Relaxed structures: KNa4Cl5

In KNa4Cl5, every Cl atom was replaced by F, Br or I. Each began in the structure of KNa4Cl5, and the atoms and the lattice relaxed within its symmetry.

KNa4Cl5 (R-3m), relaxed in HSE06 (our DFT code):
{"group": "R-3m", "cell": {"a": 4.084, "c": 50.409}, "sites": [["Cl", "3b", 0, 0, 0.5], ["Cl", "6c", 0, 0, 0.103], ["Cl", "6c", 0, 0, 0.2939], ["K", "3a", 0, 0, 0], ["Na", "6c", 0, 0, 0.1985], ["Na", "6c", 0, 0, 0.4045]]}

KNa4Cl5 (R-3m), relaxed in PBEsol (our DFT code):
{"group": "R-3m", "cell": {"a": 4.042, "c": 49.846}, "sites": [["Cl", "3b", 0, 0, 0.5], ["Cl", "6c", 0, 0, 0.1029], ["Cl", "6c", 0, 0, 0.2941], ["K", "3a", 0, 0, 0], ["Na", "6c", 0, 0, 0.1985], ["Na", "6c", 0, 0, 0.4043]]}

KNa4Cl5 (R-3m), relaxed in r2SCAN (our DFT code):
{"group": "R-3m", "cell": {"a": 4.049, "c": 50.074}, "sites": [["Cl", "3b", 0, 0, 0.5], ["Cl", "6c", 0, 0, 0.1031], ["Cl", "6c", 0, 0, 0.2937], ["K", "3a", 0, 0, 0], ["Na", "6c", 0, 0, 0.1984], ["Na", "6c", 0, 0, 0.4046]]}

KNa4Cl5 (R-3m), relaxed in AM05 (VASP):
{"group": "R-3m", "cell": {"a": 4.103, "c": 50.566}, "sites": [["Cl", "3b", 0, 0, 0.5], ["Cl", "6c", 0, 0, 0.1028], ["Cl", "6c", 0, 0, 0.2942], ["K", "3a", 0, 0, 0], ["Na", "6c", 0, 0, 0.1986], ["Na", "6c", 0, 0, 0.4043]]}

KNa4Cl5 (R-3m), relaxed in r2SCAN+SOC (our DFT code):
{"group": "R-3m", "cell": {"a": 4.049, "c": 50.074}, "sites": [["Cl", "3b", 0, 0, 0.5], ["Cl", "6c", 0, 0, 0.1031], ["Cl", "6c", 0, 0, 0.2937], ["K", "3a", 0, 0, 0], ["Na", "6c", 0, 0, 0.1984], ["Na", "6c", 0, 0, 0.4046]]}

KNa4Cl5 (R-3m), relaxed in LDA (CP2K):
{"group": "R-3m", "cell": {"a": 3.96, "c": 48.875}, "sites": [["Cl", "3b", 0, 0, 0.5], ["Cl", "6c", 0, 0, 0.1029], ["Cl", "6c", 0, 0, 0.294], ["K", "3a", 0, 0, 0], ["Na", "6c", 0, 0, 0.1986], ["Na", "6c", 0, 0, 0.4044]]}

KNa4F5 (R-3m), relaxed in PBEsol (our DFT code):
{"group": "R-3m", "cell": {"a": 3.361, "c": 41.516}, "sites": [["F", "3b", 0, 0, 0.5], ["F", "6c", 0, 0, 0.1035], ["F", "6c", 0, 0, 0.293], ["K", "3a", 0, 0, 0], ["Na", "6c", 0, 0, 0.1982], ["Na", "6c", 0, 0, 0.4053]]}

KNa4F5 (R-3m), relaxed in r2SCAN (our DFT code):
{"group": "R-3m", "cell": {"a": 3.336, "c": 41.392}, "sites": [["F", "3b", 0, 0, 0.5], ["F", "6c", 0, 0, 0.1039], ["F", "6c", 0, 0, 0.2922], ["K", "3a", 0, 0, 0], ["Na", "6c", 0, 0, 0.198], ["Na", "6c", 0, 0, 0.4058]]}

KNa4F5 (R-3m), relaxed in r2SCAN+SOC (our DFT code):
{"group": "R-3m", "cell": {"a": 3.336, "c": 41.391}, "sites": [["F", "3b", 0, 0, 0.5], ["F", "6c", 0, 0, 0.1039], ["F", "6c", 0, 0, 0.2922], ["K", "3a", 0, 0, 0], ["Na", "6c", 0, 0, 0.198], ["Na", "6c", 0, 0, 0.4058]]}

KNa4F5 (R-3m), relaxed in LDA (CP2K):
{"group": "R-3m", "cell": {"a": 3.262, "c": 40.078}, "sites": [["F", "3b", 0, 0, 0.5], ["F", "6c", 0, 0, 0.1039], ["F", "6c", 0, 0, 0.2923], ["K", "3a", 0, 0, 0], ["Na", "6c", 0, 0, 0.198], ["Na", "6c", 0, 0, 0.4057]]}

KNa4Br5 (R-3m), relaxed in PBEsol (our DFT code):
{"group": "R-3m", "cell": {"a": 4.269, "c": 52.621}, "sites": [["Br", "3b", 0, 0, 0.5], ["Br", "6c", 0, 0, 0.1027], ["Br", "6c", 0, 0, 0.2944], ["K", "3a", 0, 0, 0], ["Na", "6c", 0, 0, 0.1986], ["Na", "6c", 0, 0, 0.4041]]}

KNa4Br5 (R-3m), relaxed in r2SCAN (our DFT code):
{"group": "R-3m", "cell": {"a": 4.286, "c": 52.958}, "sites": [["Br", "3b", 0, 0, 0.5], ["Br", "6c", 0, 0, 0.1028], ["Br", "6c", 0, 0, 0.2941], ["K", "3a", 0, 0, 0], ["Na", "6c", 0, 0, 0.1986], ["Na", "6c", 0, 0, 0.4042]]}

KNa4Br5 (R-3m), relaxed in r2SCAN+SOC (our DFT code):
{"group": "R-3m", "cell": {"a": 4.287, "c": 52.961}, "sites": [["Br", "3b", 0, 0, 0.5], ["Br", "6c", 0, 0, 0.1028], ["Br", "6c", 0, 0, 0.2941], ["K", "3a", 0, 0, 0], ["Na", "6c", 0, 0, 0.1986], ["Na", "6c", 0, 0, 0.4042]]}

KNa4Br5 (R-3m), relaxed in LDA (CP2K):
{"group": "R-3m", "cell": {"a": 4.186, "c": 51.676}, "sites": [["Br", "3b", 0, 0, 0.5], ["Br", "6c", 0, 0, 0.1029], ["Br", "6c", 0, 0, 0.2944], ["K", "3a", 0, 0, 0], ["Na", "6c", 0, 0, 0.1984], ["Na", "6c", 0, 0, 0.4041]]}

KNa4I5 (R-3m), relaxed in AM05 (VASP):
{"group": "R-3m", "cell": {"a": 4.682, "c": 57.705}, "sites": [["I", "3b", 0, 0, 0.5], ["I", "6c", 0, 0, 0.1025], ["I", "6c", 0, 0, 0.2948], ["K", "3a", 0, 0, 0], ["Na", "6c", 0, 0, 0.1987], ["Na", "6c", 0, 0, 0.4038]]}

KNa4I5 (R-3m), relaxed in rMS-RPBEl (VASP):
{"group": "R-3m", "cell": {"a": 4.809, "c": 59.341}, "sites": [["I", "3b", 0, 0, 0.5], ["I", "6c", 0, 0, 0.1024], ["I", "6c", 0, 0, 0.2947], ["K", "3a", 0, 0, 0], ["Na", "6c", 0, 0, 0.1987], ["Na", "6c", 0, 0, 0.4035]]}

KNa4I5 (R-3m), relaxed in r2SCAN+SOC (our DFT code):
{"group": "R-3m", "cell": {"a": 4.645, "c": 57.39}, "sites": [["I", "3b", 0, 0, 0.5], ["I", "6c", 0, 0, 0.1025], ["I", "6c", 0, 0, 0.2947], ["K", "3a", 0, 0, 0], ["Na", "6c", 0, 0, 0.1987], ["Na", "6c", 0, 0, 0.4038]]}

KNa4I5 (R-3m), relaxed in LDA (CP2K):
{"group": "R-3m", "cell": {"a": 4.511, "c": 55.769}, "sites": [["I", "3b", 0, 0, 0.5], ["I", "6c", 0, 0, 0.1023], ["I", "6c", 0, 0, 0.295], ["K", "3a", 0, 0, 0], ["Na", "6c", 0, 0, 0.1989], ["Na", "6c", 0, 0, 0.4036]]}

KNa4Br5 (R-3m), held on the lattice of KNa4Cl5, relaxed in HSE06 (our DFT code):
{"group": "R-3m", "cell": {"a": 4.085, "c": 50.41}, "sites": [["Br", "3b", 0, 0, 0.5], ["Br", "6c", 0, 0, 0.1031], ["Br", "6c", 0, 0, 0.2937], ["K", "3a", 0, 0, 0], ["Na", "6c", 0, 0, 0.1985], ["Na", "6c", 0, 0, 0.4046]]}

KNa4Br5 (R-3m), held on the lattice of KNa4Cl5, relaxed in PBEsol (our DFT code):
{"group": "R-3m", "cell": {"a": 4.042, "c": 49.846}, "sites": [["Br", "3b", 0, 0, 0.5], ["Br", "6c", 0, 0, 0.103], ["Br", "6c", 0, 0, 0.2939], ["K", "3a", 0, 0, 0], ["Na", "6c", 0, 0, 0.1985], ["Na", "6c", 0, 0, 0.4044]]}

KNa4Br5 (R-3m), held on the lattice of KNa4Cl5, relaxed in r2SCAN (our DFT code):
{"group": "R-3m", "cell": {"a": 4.049, "c": 50.074}, "sites": [["Br", "3b", 0, 0, 0.5], ["Br", "6c", 0, 0, 0.1031], ["Br", "6c", 0, 0, 0.2936], ["K", "3a", 0, 0, 0], ["Na", "6c", 0, 0, 0.1984], ["Na", "6c", 0, 0, 0.4046]]}

KNa4Br5 (R-3m), held on the lattice of KNa4Cl5, relaxed in r2SCAN+SOC (our DFT code):
{"group": "R-3m", "cell": {"a": 4.049, "c": 50.076}, "sites": [["Br", "3b", 0, 0, 0.5], ["Br", "6c", 0, 0, 0.1031], ["Br", "6c", 0, 0, 0.2936], ["K", "3a", 0, 0, 0], ["Na", "6c", 0, 0, 0.1984], ["Na", "6c", 0, 0, 0.4046]]}

KNa4Br5 (R-3m), held on the lattice of KNa4Cl5, relaxed in LDA (CP2K):
{"group": "R-3m", "cell": {"a": 3.959, "c": 48.861}, "sites": [["Br", "3b", 0, 0, 0.5], ["Br", "6c", 0, 0, 0.1029], ["Br", "6c", 0, 0, 0.2939], ["K", "3a", 0, 0, 0], ["Na", "6c", 0, 0, 0.1986], ["Na", "6c", 0, 0, 0.4044]]}
